Relaxed structures: In2GaN3

One point defect at a time was put into In2GaN3: Ga vacancy; H interstitial. The perfect cell has 30 atoms. Its lattice was held, and the atoms relaxed.

A neutral Ga vacancy in In2GaN3 (Imm2), 30-atom cell, spin-polarized, relaxed in PBEsol (VASP):
29
Lattice="-5.0921 5.1183 -2.4189 -5.0921 -5.1183 -2.4189 -6.7895 0 4.8378" pbc="T T T"
Ga -10.151 0 -3.669
N -11.805 0 -2.605
N -8.5 0 -2.595
N -5.068 -3.517 -2.349
N -5.068 3.517 -2.349
In -11.894 -1.664 -1.213
In -8.514 -1.653 -1.212
In -5.083 -1.662 -1.211
In -11.894 1.664 -1.213
In -8.514 1.653 -1.212
In -5.083 1.662 -1.211
N -6.8 -1.752 -0.015
N -6.8 1.752 -0.015
N -13.577 -1.591 0.099
N -10.209 -1.579 0.087
N -3.39 -1.608 0.092
N -13.577 1.591 0.099
N -10.209 1.579 0.087
N -3.39 1.608 0.092
In -10.173 -3.409 1.188
Ga -13.614 0 1.198
Ga -10.286 0 1.195
Ga -3.288 0 1.169
In -10.173 3.409 1.188
N -11.951 0 2.255
N -8.837 0 2.444
N -4.727 0 2.428
In -8.471 -1.706 3.63
In -8.471 1.706 3.63

A neutral H interstitial in In2GaN3 (Imm2), 30-atom cell, relaxed in PBEsol (VASP):
31
Lattice="-5.0921 5.1183 -2.4189 -5.0921 -5.1183 -2.4189 -6.7895 0 4.8378" pbc="T T T"
Ga -10.125 0.001 -3.659
N -11.785 0.002 -2.598
N -8.466 0 -2.6
N -5.044 -3.544 -2.373
N -5.044 3.547 -2.373
In -5.018 -1.719 -1.265
In -5.016 1.721 -1.266
In -11.839 -1.672 -1.23
In -8.458 -1.647 -1.207
In -8.459 1.647 -1.205
In -11.839 1.675 -1.228
N -13.539 -1.587 0.064
N -10.16 -1.58 0.087
N -6.728 -1.591 0.083
N -3.366 -1.618 0.112
N -13.539 1.588 0.066
N -10.161 1.581 0.089
N -6.725 1.595 0.081
N -3.363 1.618 0.108
Ga -6.231 0.003 0.949
In -10.131 -3.422 1.18
Ga -13.595 0 1.181
Ga -10.359 0 1.18
Ga -3.233 0.001 1.176
In -10.131 3.425 1.179
H -8.126 -0.018 1.648
N -11.96 0 2.268
N -4.896 0.002 2.265
N -8.823 -0.004 2.41
In -8.469 -1.739 3.646
In -8.466 1.736 3.64
